Relaxed structures: MgZnO2

In MgZnO2, every O atom was replaced by Se or Te. Each began in the structure of MgZnO2, and the atoms and the lattice relaxed within its symmetry.

MgZnTe2 (Cmmm), relaxed in PBE (GPAW):
{"group": "Cmmm", "cell": {"a": 10.794, "b": 11.061, "c": 4.492}, "sites": [["Mg", "4i", 0, 0.3274, 0], ["Te", "4g", 0.195, 0.5, 0], ["Te", "4j", 0, 0.1793, 0.5], ["Zn", "4h", 0.1697, 0, 0.5]]}
